Crystal record: Co12Cu3Pd (P-6m2)

This crystal was derived from Co3Cu (P3m1; itself made from Co by substitution) by replacing 25% of the Cu by Pd in an ordered pattern.

VASP relaxed the cell in r2SCAN, with PBE PAW potentials (Co, Cu, Pd), a 500 eV cutoff, Gaussian smearing of 0.1 eV. A copy was also relaxed with PBEsol (VASP) and the machine-learned potential PET-OMat-S.

Computing times, on virtual CPUs of a shared Intel Xeon server
Method | k-points | One run
r2SCAN (VASP) | 8×8×4 | 9.2 min on 16 CPUs
PBEsol (VASP) | 8×8×4 | 4 min on 8 CPUs
PET-OMat-S | n/a | under 1 s on 1 CPU
One run is the wall time to compute the 16-atom cell from scratch, at fixed geometry with those k-points, plus any analysis of its bands, orbitals and charges, which differs between methods.

r2SCAN tends to overstate a metal's moments. The spins were started parallel, and another order may lie lower.

Property | Method and value
Formation energy (eV/atom) | r2SCAN gives 0.050, PBEsol gives 0.063, PET-OMat-S gives 0.053
Spin moment per atom (μB) | r2SCAN gives 1.38, PBEsol gives 1.17
Volume per atom (Å³) | r2SCAN gives 11.18, PBEsol gives 10.82, PET-OMat-S gives 11.34
Bulk modulus (GPa) | PET-OMat-S gives 174

It has no band gap in r2SCAN, and the states at the Fermi level are mainly Co d.

At 0 K, PET-OMat-S finds no imaginary vibration in a supercell of 64 atoms. In r2SCAN it is unstable against its elements.

The crystal is hexagonal (P-6m2). Its primitive cell in POSCAR format:
Co12Cu3Pd
1.0
5.0007 0 0
-2.5003 4.3307 0
0 0 8.2634
Co Pd Cu
12 1 3
Direct
0.3359 0.1641 0.1134
0.3359 0.6717 0.1134
0.8283 0.1641 0.1134
0.8333 0.6667 0.1201
0.3359 0.1641 0.6366
0.3359 0.6717 0.6366
0.8283 0.1641 0.6366
0.8333 0.6667 0.6299
0.1667 0.3333 0.875
0.1597 0.8299 0.875
0.6701 0.3403 0.875
0.6701 0.8299 0.875
0.1667 0.3333 0.375
0.1675 0.8338 0.375
0.6662 0.3325 0.375
0.6662 0.8338 0.375